Relaxed structures: Cs2Li2ThSe4

One point defect at a time was put into Cs2Li2ThSe4: Li vacancy; Cs vacancy. The perfect cell has 27 atoms. Its lattice was held, and the atoms relaxed.

A neutral Li vacancy in Cs2Li2ThSe4 (C2/m), 27-atom cell, spin-polarized, relaxed in r2SCAN:
26
Lattice="-2.713 4.3962 7.867 -5.2628 2.1981 -7.8673 -7.9758 -6.5943 -0.0003" pbc="T T T"
Se -6.169 0.005 -6.116
Cs -8.646 -2.261 -4.518
Cs -8.691 2.201 -4.436
Cs -4.595 2.194 -3.438
Cs -12.48 -0.01 -3.333
Se -7.079 -4.391 -1.757
Se -7.092 -0.002 -1.765
Se -7.088 4.393 -1.76
Se -10.62 -2.263 -1.183
Se -2.69 0.006 -1.205
Se -10.629 2.253 -1.167
Li -13 -2.169 -0.111
Li -5.067 0.003 -0.108
Li -13.001 2.167 -0.103
Th -7.982 -2.191 0.002
Th -0.026 0.001 -0.021
Th -7.987 2.189 -0.002
Li -2.944 -2.181 0.132
Li -2.945 2.183 0.138
Se -5.325 -2.206 1.194
Se -13.38 -0.004 1.189
Se -5.328 2.21 1.19
Se -8.875 -4.401 1.755
Se -8.756 -0.003 1.776
Cs -11.347 -2.138 3.353
Cs -7.284 2.216 4.439

A neutral Li vacancy in Cs2Li2ThSe4 (C2/m), 27-atom cell, spin-polarized, relaxed in PBEsol:
26
Lattice="-2.6638 4.3506 7.7057 -5.2099 2.1753 -7.7207 -7.8737 -6.5259 -0.015" pbc="T T T"
Se -6.088 0.007 -5.982
Cs -8.536 -2.243 -4.462
Cs -8.584 2.178 -4.378
Cs -4.538 2.177 -3.355
Cs -12.326 -0.009 -3.267
Se -7.012 -0.002 -1.772
Se -7.013 4.344 -1.767
Se -10.493 -2.228 -1.177
Se -2.658 0.005 -1.201
Se -10.502 2.22 -1.165
Li -12.853 -2.146 -0.142
Li -5.018 0 -0.119
Li -12.855 2.145 -0.131
Th -7.889 -2.165 -0.013
Th -7.894 2.163 -0.017
Li -2.891 -2.159 0.124
Li -2.887 2.161 0.127
Se -5.254 -2.186 1.176
Se -13.207 -0.005 1.157
Se -5.256 2.189 1.166
Se -8.745 -4.358 1.728
Se -8.616 -0.001 1.758
Cs -11.185 -2.11 3.236
Cs -7.179 2.189 4.359
Se -9.664 0.007 5.944
Th -2.687 4.351 7.68

A neutral Cs vacancy in Cs2Li2ThSe4 (C2/m), 27-atom cell, relaxed in r2SCAN:
26
Lattice="-2.713 4.3962 7.867 -5.2628 2.1981 -7.8673 -7.9758 -6.5943 -0.0003" pbc="T T T"
Th -5.258 2.196 -7.772
Cs -8.787 -2.263 -4.414
Cs -8.501 2.195 -4.425
Cs -12.575 -0.113 -3.409
Se -7.115 -4.41 -1.73
Se -7.123 -0.025 -1.739
Se -7.163 4.438 -1.729
Se -10.613 -2.184 -1.15
Se -10.624 2.204 -1.208
Se -2.633 -0.02 -1.089
Li -13.02 -2.249 -0.21
Li -5.046 0.028 -0.152
Li -13.014 2.214 -0.163
Th -7.971 -2.194 0.024
Th -7.959 2.196 -0.017
Li -2.94 2.21 0.048
Li -2.902 -2.227 0.125
Li -10.852 0.014 0.084
Se -13.225 -0.015 1.059
Se -5.291 -2.195 1.16
Se -5.312 2.2 1.174
Se -8.883 -4.358 1.764
Se -8.864 0.018 1.771
Se -8.863 4.343 1.763
Cs -11.505 -2.134 3.46
Cs -7.286 2.331 4.446

A neutral Cs vacancy in Cs2Li2ThSe4 (C2/m), 27-atom cell, relaxed in PBEsol:
26
Lattice="-2.6638 4.3506 7.7057 -5.2099 2.1753 -7.7207 -7.8737 -6.5259 -0.015" pbc="T T T"
Th -5.205 2.173 -7.622
Cs -8.672 -2.239 -4.36
Cs -8.41 2.172 -4.365
Cs -12.431 -0.107 -3.342
Se -7.04 -4.364 -1.731
Se -7.048 -0.024 -1.741
Se -7.092 4.391 -1.731
Se -10.476 -2.16 -1.169
Se -10.491 2.182 -1.224
Se -2.597 -0.023 -1.096
Li -12.868 -2.229 -0.24
Li -4.996 0.029 -0.166
Li -12.862 2.193 -0.188
Th -7.87 -2.172 0.014
Th -7.858 2.174 -0.029
Li -2.883 2.186 0.05
Li -2.847 -2.203 0.123
Li -10.691 0.014 0.064
Se -13.046 -0.017 1.022
Se -5.219 -2.168 1.147
Se -5.241 2.178 1.162
Se -8.764 -4.315 1.741
Se -8.739 0.019 1.749
Se -8.74 4.299 1.742
Cs -11.339 -2.112 3.352
Cs -7.193 2.3 4.362
